Relaxed structures: Sc3As2Se

In Sc3As2Se, every Sc atom was replaced by Al, Ga or Lu. Each began in the structure of Sc3As2Se, and the atoms and the lattice relaxed within its symmetry.

Sc3As2Se (P-3m1), relaxed in MS-B86bl (VASP):
{"group": "P-3m1", "cell": {"a": 3.891, "c": 9.544}, "sites": [["As", "2d", "1/3", "2/3", 0.8343], ["Sc", "1a", 0, 0, 0], ["Sc", "2d", "1/3", "2/3", 0.3202], ["Se", "1b", 0, 0, 0.5]]}

Sc3As2Se (P-3m1), relaxed in vdW-DF-cx (SIESTA):
{"group": "P-3m1", "cell": {"a": 3.846, "c": 9.432}, "sites": [["As", "2d", "1/3", "2/3", 0.8339], ["Sc", "1a", 0, 0, 0], ["Sc", "2d", "1/3", "2/3", 0.3215], ["Se", "1b", 0, 0, 0.5]]}

Al3As2Se (P-3m1), relaxed in PBEsol (GPAW):
{"group": "P-3m1", "cell": {"a": 3.747, "c": 9.153}, "sites": [["Al", "1a", 0, 0, 0], ["Al", "2d", "1/3", "2/3", 0.3185], ["As", "2d", "1/3", "2/3", 0.8328], ["Se", "1b", 0, 0, 0.5]]}

Al3As2Se (P-3m1), relaxed in MS-B86bl (VASP):
{"group": "P-3m1", "cell": {"a": 3.765, "c": 9.204}, "sites": [["Al", "1a", 0, 0, 0], ["Al", "2d", "1/3", "2/3", 0.3175], ["As", "2d", "1/3", "2/3", 0.8324], ["Se", "1b", 0, 0, 0.5]]}

Al3As2Se (P-3m1), relaxed in vdW-DF-cx (SIESTA):
{"group": "P-3m1", "cell": {"a": 3.784, "c": 9.248}, "sites": [["Al", "1a", 0, 0, 0], ["Al", "2d", "1/3", "2/3", 0.3176], ["As", "2d", "1/3", "2/3", 0.8325], ["Se", "1b", 0, 0, 0.5]]}

Ga3As2Se (P-3m1), unstable to distortion according to a learned potential, relaxed in PBEsol (GPAW):
{"group": "P-3m1", "cell": {"a": 3.758, "c": 9.363}, "sites": [["As", "2d", "1/3", "2/3", 0.834], ["Ga", "1a", 0, 0, 0], ["Ga", "2d", "1/3", "2/3", 0.3224], ["Se", "1b", 0, 0, 0.5]]}

Ga3As2Se (P-3m1), unstable to distortion according to a learned potential, relaxed in MS-B86bl (VASP):
{"group": "P-3m1", "cell": {"a": 3.779, "c": 9.417}, "sites": [["As", "2d", "1/3", "2/3", 0.8345], ["Ga", "1a", 0, 0, 0], ["Ga", "2d", "1/3", "2/3", 0.3209], ["Se", "1b", 0, 0, 0.5]]}

Ga3As2Se (P-3m1), unstable to distortion according to a learned potential, relaxed in vdW-DF-cx (SIESTA):
{"group": "P-3m1", "cell": {"a": 3.814, "c": 9.467}, "sites": [["As", "2d", "1/3", "2/3", 0.8337], ["Ga", "1a", 0, 0, 0], ["Ga", "2d", "1/3", "2/3", 0.3213], ["Se", "1b", 0, 0, 0.5]]}

Lu3As2Se (P-3m1), relaxed in PBEsol (GPAW):
{"group": "P-3m1", "cell": {"a": 3.965, "c": 9.696}, "sites": [["As", "2d", "1/3", "2/3", 0.8335], ["Lu", "1a", 0, 0, 0], ["Lu", "2d", "1/3", "2/3", 0.3229], ["Se", "1b", 0, 0, 0.5]]}

Lu3As2Se (P-3m1), relaxed in vdW-DF-cx (SIESTA):
{"group": "P-3m1", "cell": {"a": 3.983, "c": 9.742}, "sites": [["As", "2d", "1/3", "2/3", 0.8336], ["Lu", "1a", 0, 0, 0], ["Lu", "2d", "1/3", "2/3", 0.3215], ["Se", "1b", 0, 0, 0.5]]}

Lu3As2Se (P-3m1), held on the lattice of Sc3As2Se, relaxed in r2SCAN (VASP):
{"group": "P-3m1", "cell": {"a": 3.876, "c": 9.507}, "sites": [["As", "2d", "1/3", "2/3", 0.8333], ["Lu", "1a", 0, 0, 0], ["Lu", "2d", "1/3", "2/3", 0.3246], ["Se", "1b", 0, 0, 0.5]]}

Lu3As2Se (P-3m1), held on the lattice of Sc3As2Se, relaxed in PBEsol (GPAW):
{"group": "P-3m1", "cell": {"a": 3.827, "c": 9.375}, "sites": [["As", "2d", "1/3", "2/3", 0.8335], ["Lu", "1a", 0, 0, 0], ["Lu", "2d", "1/3", "2/3", 0.3264], ["Se", "1b", 0, 0, 0.5]]}

Lu3As2Se (P-3m1), held on the lattice of Sc3As2Se, relaxed in MS-B86bl (VASP):
{"group": "P-3m1", "cell": {"a": 3.891, "c": 9.546}, "sites": [["As", "2d", "1/3", "2/3", 0.8336], ["Lu", "1a", 0, 0, 0], ["Lu", "2d", "1/3", "2/3", 0.3241], ["Se", "1b", 0, 0, 0.5]]}

Lu3As2Se (P-3m1), held on the lattice of Sc3As2Se, relaxed in vdW-DF-cx (SIESTA):
{"group": "P-3m1", "cell": {"a": 3.846, "c": 9.432}, "sites": [["As", "2d", "1/3", "2/3", 0.8337], ["Lu", "1a", 0, 0, 0], ["Lu", "2d", "1/3", "2/3", 0.3246], ["Se", "1b", 0, 0, 0.5]]}
